Relaxed structures: Nb

In pure Nb, one Nb atom in 32 was replaced by Ti, Zr or Mo. All runs used one cell of 32 atoms, in which the atoms and the lattice relaxed.

Ti substituting for Nb in Nb (Im-3m), 1 in 32, relaxed in PBE (VASP):
{"group": "Fm-3m", "cell": {"a": 13.219}, "sites": [["Nb", "4b", 0, 0, 0.5], ["Nb", "8c", 0.25, 0.25, 0.25], ["Nb", "24d", 0, 0.25, 0.25], ["Nb", "24e", 0, 0, 0.2469], ["Nb", "32f", 0.1249, 0.1249, 0.3751], ["Nb", "32f", 0.1253, 0.1253, 0.1253], ["Ti", "4a", 0, 0, 0]]}

Zr substituting for Nb in Nb (Im-3m), 1 in 32, relaxed in PBE (VASP):
{"group": "Fm-3m", "cell": {"a": 13.259}, "sites": [["Nb", "4b", 0, 0, 0.5], ["Nb", "8c", 0.25, 0.25, 0.25], ["Nb", "24d", 0, 0.25, 0.25], ["Nb", "24e", 0, 0, 0.2496], ["Nb", "32f", 0.1243, 0.1243, 0.3757], ["Nb", "32f", 0.1274, 0.1274, 0.1274], ["Zr", "4a", 0, 0, 0]]}

Mo substituting for Nb in Nb (Im-3m), 1 in 32, relaxed in PBE (VASP):
{"group": "Fm-3m", "cell": {"a": 13.207}, "sites": [["Mo", "4a", 0, 0, 0], ["Nb", "4b", 0, 0, 0.5], ["Nb", "8c", 0.25, 0.25, 0.25], ["Nb", "24d", 0, 0.25, 0.25], ["Nb", "24e", 0, 0, 0.2511], ["Nb", "32f", 0.1231, 0.1231, 0.1231], ["Nb", "32f", 0.1256, 0.1256, 0.3744]]}
